Trigonal Sc3TiIr8 from first principles

This crystal was built from Sc3ZrIr8 (R3m; itself made from ScIr2 by substitution) by replacing Zr by Ti.

Structure relaxed by r2SCAN in our DFT code. Also run on that structure: PBEsol (VASP). Relaxed separately: LDA (our DFT code) and the machine-learned potential MACE-MPA-0.

Computing times, on virtual CPUs of a shared Intel Xeon (Granite Rapids) server
Method | k-points | One run
r2SCAN (our DFT code) | 7×7×7 | 4.5 min on 2 CPUs
r2SCAN (VASP) | 7×7×7 | not given
LDA (our DFT code) | 7×7×7 | 3.2 min on 1 CPU
PBEsol (VASP) | 7×7×7 | not given
SCAN (VASP) | 7×7×7 | not given
MACE-MPA-0 | n/a | under 1 s on 1 CPU
One run is the wall time to compute the 12-atom cell from scratch, at fixed geometry with those k-points, plus any analysis of its bands, orbitals and charges, which differs between methods.

A machine-learned potential finds that this structure, once disturbed, distorts and gains at least 29 meV per atom. The density of states is a broadened average over interpolated bands, and can be 20% or more from the value at the Fermi level itself.

Property | Method and value
Formation energy (eV/atom) | r2SCAN gives −0.716, LDA gives −0.637, MACE-MPA-0 gives −0.653
Volume per atom (Å³) | r2SCAN gives 16.39, LDA gives 15.84, MACE-MPA-0 gives 16.54
Density of states within 0.4 eV of E_F (states/eV per atom) | r2SCAN gives 0.80, LDA gives 0.84, PBEsol gives 0.88

It has no band gap in r2SCAN, and the states at the Fermi level are mainly Ir d.

At 0 K, MACE-MPA-0 finds it unstable, with imaginary vibration at the zone centre (down to 40i cm⁻¹).

The crystal is trigonal, R3m (No. 160, hexagonal axes), with a = 5.180 Å, c = 25.383 Å. Its sites are Sc 3a (0, 0, 0.8740), 3a (0, 0, 0), 3a (0, 0, 0.3761); Ti 3a (0, 0, 0.4994); Ir 9b (0.3348, 0.1674, 0.1051), 3a (0, 0, 0.6875), 9b (0.1673, 0.3346, 0.2700), 3a (0, 0, 0.1876).